Tetragonal Ce2Ni4InSi3 from first principles

This crystal was built from La2Ni4GaSi3 (P-4m2) by replacing Ga by In, then replacing La by Ce.

How was it computed?
We optimised the atoms and lattice with plane-wave r2SCAN in VASP, keeping the symmetry. For comparison we relaxed it with PBEsol (VASP) and the machine-learned potential SevenNet-l3i5.

Computing times, on virtual CPUs of a shared AMD EPYC server
Method | k-points | One run
r2SCAN (VASP) | 8×8×4 | 3.3 min on 12 CPUs
PBEsol (VASP) | 8×8×4 | 2.9 min on 4 CPUs
LAK (VASP) | 8×8×4 | 8.5 min on 4 CPUs
SevenNet-l3i5 | n/a | under 1 s on 1 CPU
One run is the wall time to compute the 10-atom cell from scratch, at fixed geometry with those k-points, plus any analysis of its bands, orbitals and charges, which differs between methods.

The properties listed below are for a state with no moment on Ni. Optical values are for the mean permittivity over polarisations, from direct transitions, broadened by 0.1 eV or more, and lack excitons, local fields and phonons. They have a k-mesh of their own (12×12×6), which can leave them a few per cent off. Free electrons have Gaussian fillings of 0.2 eV here, and an assumed damping of 0.1 eV. In tests on known metals, the reflectance of orange or red light was typically 5 points off, but up to 30 in coloured ones such as copper and gold. In tests on known crystals, the index and extinction at 193 nm were typically 0.1 off, and at times 0.6. The density of states is a broadened average over interpolated bands, and can be 20% or more from the value at the Fermi level itself.

Where are the atoms?
The crystal is tetragonal (P-4m2). Its primitive cell in extended XYZ format, in Å:
10
Lattice="4.0505 0 0 0 0 -4.0505 0 9.8613 0" pbc="T T T"
Si 0 4.931 0
Si 0 8.683 -2.025
Si 2.025 1.178 0
Ni 0 0 0
Ni 2.025 0 -2.025
Ni 0 6.4 -2.025
Ni 2.025 3.461 0
In 2.025 4.931 -2.025
Ce 0 2.306 -2.025
Ce 2.025 7.555 0

What does the calculation predict?
Property | Method and value
Formation energy (eV/atom) | r2SCAN gives −0.670, PBEsol gives −0.687, SevenNet-l3i5 gives −0.670
Volume per atom (Å³) | r2SCAN gives 16.18, PBEsol gives 15.87, SevenNet-l3i5 gives 16.30
Reflectance at 589 nm (%) | r2SCAN gives 51.3, PBEsol gives 52.0
Refractive index at 589 nm | r2SCAN gives 2.45, PBEsol gives 2.45
Extinction coefficient at 193 nm | r2SCAN gives 2.18, PBEsol gives 2.18
Bulk modulus (GPa) | SevenNet-l3i5 gives 128
Density of states at E_F (states/eV per atom) | r2SCAN gives 0.95, PBEsol gives 1.05

It has no band gap in r2SCAN, and the states at the Fermi level are mainly Ce f and Ni d.

What is known of its stability?
At 0 K, SevenNet-l3i5 finds no imaginary vibration in a supercell of 40 atoms.